Relaxed structures: Al2SiO5

In Al2SiO5, one Al atom in 8 (6-fold site) was replaced by Ga or Ge. All runs used one cell of 32 atoms, in which the atoms and the lattice relaxed.

Ga substituting for Al (6-fold site) in Al2SiO5 (Pnma), 1 in 8, relaxed in r2SCAN:
32
Lattice="-0.0032 5.7921 -0.0062 -0.0178 -0.008 7.5262 7.7195 -0.0042 -0.0182" pbc="T T T"
Ga 0 0 0
Al -0.002 2.896 -0.003
O 3.839 4.332 0.163
O 5.985 2.981 0.945
O 5.954 5.711 0.961
O 0.525 1.488 1.093
Al 5.036 1.455 1.07
O 0.719 4.291 1.061
Si 5.072 4.337 1.15
Si 1.225 4.329 2.617
Al 1.195 1.443 2.708
O 4.343 1.442 2.673
O 4.533 4.337 2.697
O 2.127 2.973 2.847
O 2.118 5.699 2.818
O 7.693 4.34 3.564
Al 3.851 -0.006 3.754
Al 3.849 2.89 3.751
O 0.006 1.44 3.938
O 5.58 0.081 4.684
O 5.571 2.807 4.655
O 3.165 1.443 4.805
O 3.356 4.337 4.829
Al 6.504 4.337 4.794
Si 6.474 1.45 4.885
Si 2.627 1.443 6.352
O 6.98 1.489 6.441
Al 2.662 4.325 6.432
O 7.173 4.291 6.409
O 1.745 0.068 6.541
O 1.713 2.799 6.557
O 3.86 1.448 7.339

Ga substituting for Al (6-fold site) in Al2SiO5 (Pnma), 1 in 8, relaxed in PBEsol:
32
Lattice="-0.0038 5.8108 -0.0062 -0.0182 -0.008 7.541 7.7362 -0.005 -0.0187" pbc="T T T"
Ga 0 0 0
Al -0.002 2.905 -0.003
O 3.842 4.345 0.169
O 6.006 2.99 0.951
O 5.973 5.731 0.968
O 0.528 1.493 1.094
Al 5.051 1.46 1.069
O 0.73 4.304 1.053
Si 5.085 4.35 1.154
Si 1.228 4.343 2.62
Al 1.202 1.447 2.717
O 4.352 1.447 2.678
O 4.55 4.351 2.711
O 2.137 2.982 2.848
O 2.129 5.717 2.819
O 7.703 4.354 3.563
Al 3.859 -0.007 3.761
Al 3.857 2.899 3.758
O 0.011 1.444 3.954
O 5.585 0.081 4.697
O 5.577 2.816 4.668
O 3.164 1.447 4.805
O 3.362 4.351 4.838
Al 6.513 4.351 4.8
Si 6.486 1.455 4.896
Si 2.629 1.447 6.362
Al 2.663 4.338 6.447
O 7.186 4.305 6.422
O 1.742 0.067 6.548
O 6.984 1.494 6.463
O 1.708 2.808 6.565
O 3.872 1.453 7.347

Ga substituting for Al (6-fold site) in Al2SiO5 (Pnma), 1 in 8, relaxed in HSE06:
32
Lattice="-0.003 5.7876 -0.0065 -0.0185 -0.0085 7.5269 7.7348 -0.004 -0.0189" pbc="T T T"
Ga 0 0 0
Al -0.001 2.894 -0.003
O 3.852 4.329 0.154
O 5.99 2.977 0.941
O 5.958 5.708 0.957
O 0.521 1.487 1.091
Al 5.04 1.453 1.072
O 0.712 4.287 1.068
Si 5.078 4.333 1.145
Si 1.225 4.326 2.622
Al 1.192 1.443 2.706
O 4.346 1.441 2.675
O 4.534 4.334 2.69
O 2.116 5.696 2.82
O 2.125 2.969 2.85
O 7.715 4.336 3.573
Al 3.858 -0.006 3.754
Al 3.857 2.888 3.751
O -0.002 1.439 3.928
O 5.598 0.079 4.681
O 5.588 2.806 4.651
O 3.179 1.442 4.811
O 3.367 4.334 4.826
Al 6.522 4.333 4.795
Si 6.489 1.45 4.88
Si 2.635 1.442 6.356
O 7.001 1.488 6.433
Al 2.673 4.322 6.429
O 7.192 4.288 6.411
O 1.755 0.067 6.545
O 1.724 2.798 6.56
O 3.861 1.446 7.347

Ge substituting for Al (6-fold site) in Al2SiO5 (Pnma), 1 in 8, spin-polarized, relaxed in r2SCAN:
32
Lattice="-0.0039 5.8286 -0.0118 -0.0464 -0.0154 7.5655 7.7764 -0.0052 -0.0477" pbc="T T T"
Ge 0 0 0
Al -0.002 2.914 -0.006
O 3.851 4.347 0.155
O 6.003 3.006 0.943
O 5.935 5.752 0.981
Al 5.045 1.475 1.072
O 0.535 1.559 1.122
O 0.734 4.255 1.076
Si 5.077 4.359 1.15
Si 1.219 4.34 2.642
O 4.33 1.447 2.666
Al 1.2 1.456 2.747
O 4.531 4.359 2.695
O 2.1 5.725 2.83
O 2.127 2.991 2.906
O 7.73 4.369 3.542
Al 3.865 -0.01 3.759
Al 3.863 2.904 3.753
O -0.004 1.439 3.964
O 5.599 2.817 4.6
O 5.626 0.083 4.676
O 3.196 1.449 4.811
O 3.397 4.361 4.84
Al 6.526 4.352 4.759
Si 6.507 1.468 4.864
Si 2.649 1.449 6.356
O 6.992 1.553 6.43
O 7.191 4.249 6.384
Al 2.681 4.333 6.434
O 1.791 0.056 6.525
O 1.723 2.802 6.563
O 3.875 1.461 7.351

Ge substituting for Al (6-fold site) in Al2SiO5 (Pnma), 1 in 8, spin-polarized, relaxed in PBEsol:
32
Lattice="-0.0041 5.8448 -0.0114 -0.0462 -0.0149 7.5828 7.7934 -0.0055 -0.0474" pbc="T T T"
Ge 0 0 0
Al -0.002 2.922 -0.006
O 3.857 4.357 0.16
O 6.024 3.014 0.948
O 5.956 5.77 0.987
Al 5.059 1.48 1.073
O 0.538 1.564 1.125
O 0.742 4.268 1.07
Si 5.092 4.372 1.155
Si 1.223 4.352 2.647
O 4.34 1.451 2.673
O 4.549 4.372 2.71
Al 1.207 1.46 2.755
O 2.111 5.741 2.832
O 2.139 3 2.909
O 7.742 4.382 3.545
Al 3.874 -0.01 3.768
Al 3.872 2.912 3.762
O 0.002 1.443 3.979
O 5.604 2.824 4.615
O 5.632 0.084 4.692
O 3.195 1.453 4.814
Al 6.536 4.364 4.769
Si 6.521 1.473 4.877
O 3.403 4.373 4.851
Si 2.652 1.453 6.369
O 7.206 4.26 6.399
O 1.787 0.055 6.537
O 7.001 1.556 6.454
Al 2.684 4.344 6.451
O 1.719 2.81 6.576
O 3.886 1.467 7.364
